Crystal record: In2TeSe (P4/mmm)

This crystal was modelled from YTe (Fm-3m) by replacing Y by In, then replacing 50% of the Te by Se in an ordered pattern.

How was it computed?
Structure relaxed by PBE in a DFT program. Relaxed separately: the machine-learned potential SevenNet-0 and r2SCAN.

Computing times, on virtual CPUs of a shared Intel Xeon (Granite Rapids) server
Method | k-points | Work | Runs | Total CPU time
PBE | 5×5×1 or 9×9×6 | 5 cells of 4 to 20 atoms, relaxed, some with phonons and elastic constants | 43 | 56 min
r2SCAN | 5×5×1 or 9×9×6 | 2 cells of 4 to 20 atoms, relaxed, some with phonons | 19 | 27 min
SevenNet-0 | n/a | 5 cells of 4 to 20 atoms, relaxed, some with phonons and elastic constants | 52 | 1 min
This crystal was computed as one of a series. A total includes any relaxation, mostly from another method's geometry, and further runs for band edges, spin states, other properties or references, whose cells and meshes can differ.

PBE: This metal's shear constants change too much with the k-mesh or smearing to give. The Fermi velocity is from interpolated bands, which at times puts it 10 to 20% too low. The density of states is a broadened average over interpolated bands, and can be 20% or more from the value at the Fermi level itself.

What does the calculation predict?
Property | PBE | SevenNet-0 | r2SCAN
Formation energy (eV/atom) | −0.342 | −0.345 | −0.445
Volume per atom (Å³) | 28.66 | 28.79 | 27.82
Bulk modulus (GPa) | 44 | 43 | n/a
Density of states at E_F (states/eV per atom) | 0.45 | n/a | 0.40
Highest phonon at Γ (cm⁻¹) | 125 | 103 | 135
Mean Fermi velocity (10⁵ m/s) | 8.3 | n/a | 9.0

It has no band gap in PBE, and the states at the Fermi level are mainly In s and Se p.

What is known of its stability?
At 0 K, PBE finds it unstable, with imaginary vibration at the zone centre (down to 41i cm⁻¹).

Where are the atoms?
The crystal is tetragonal (P4/mmm). Its primitive cell in JSON:
{"lattice_angstrom": [[0.0, 3.0514, 3.0514], [0.0, -3.0514, 3.0514], [6.1564, 0.0, 0.0]], "species": ["In", "In", "Se", "Te"], "fractional": [[0.0, 0.0, 0.0], [0.5, 0.5, 0.5], [0.0, 0.0, 0.5], [0.5, 0.5, 0.0]]}